Relaxed structures: SnSi5C3Ge3

The amount of Al in SnSi5C3Ge3 was varied, by putting it in place of one Si atom (site 1 of 5) in cells of 36 and 12 atoms. In each cell the atoms and the lattice relaxed.

SnSi5C3Ge3 (P3m1), relaxed in PBE (VASP):
{"group": "P3m1", "cell": {"a": 3.597, "c": 17.954}, "sites": [["C", "1b", "1/3", "2/3", 0.1386], ["C", "1c", "2/3", "1/3", 0.2747], ["C", "1c", "2/3", "1/3", 0.7865], ["Ge", "1a", 0, 0, 0.438], ["Ge", "1a", 0, 0, 0.9768], ["Ge", "1b", "1/3", "2/3", 0.6253], ["Si", "1a", 0, 0, 0.3044], ["Si", "1b", "1/3", "2/3", 0.0325], ["Si", "1b", "1/3", "2/3", 0.4929], ["Si", "1c", "2/3", "1/3", 0.1692], ["Si", "1c", "2/3", "1/3", 0.6816], ["Sn", "1a", 0, 0, 0.8296]]}

Al substituting for Si (site 1 of 5) in SnSi5C3Ge3 (P3m1), 6.67% Al, relaxed in PBE (VASP):
{"group": "P31m", "cell": {"a": 6.212, "c": 18.092}, "sites": [["Al", "1a", 0, 0, 0.9627], ["C", "1a", 0, 0, 0.8536], ["C", "2b", "1/3", "2/3", 0.8617], ["C", "3c", 0, 0.3322, 0.2154], ["C", "3c", 0, 0.3367, 0.7242], ["Ge", "1a", 0, 0, 0.376], ["Ge", "2b", "1/3", "2/3", 0.3755], ["Ge", "3c", 0, 0.6652, 0.0265], ["Ge", "3c", 0, 0.6668, 0.5618], ["Si", "1a", 0, 0, 0.5071], ["Si", "2b", "1/3", "2/3", 0.507], ["Si", "2b", "1/3", "2/3", 0.9676], ["Si", "3c", 0, 0.3288, 0.8291], ["Si", "3c", 0, 0.3326, 0.3192], ["Si", "3c", 0, 0.6658, 0.6944], ["Sn", "3c", 0, 0.6653, 0.1719]]}

Al substituting for Si (site 1 of 5) in SnSi5C3Ge3 (P3m1), 20% Al, relaxed in PBE (VASP):
12
Lattice="3.5447 0 0 -1.7723 -3.0698 0 0 0 -18.4752" pbc="T T T"
Ge 1.772 -1.023 -17.834
Sn 1.772 -1.023 -15.204
C 0 -2.047 -14.41
Si 0 -2.047 -12.532
Ge 0 0 -11.488
Si 0 0 -9.117
Ge 1.772 -1.023 -8.092
Si 1.772 -1.023 -5.691
C 0 -2.047 -5.154
Si 0 -2.047 -3.246
C 0 0 -2.726
Al 0 0 -0.738
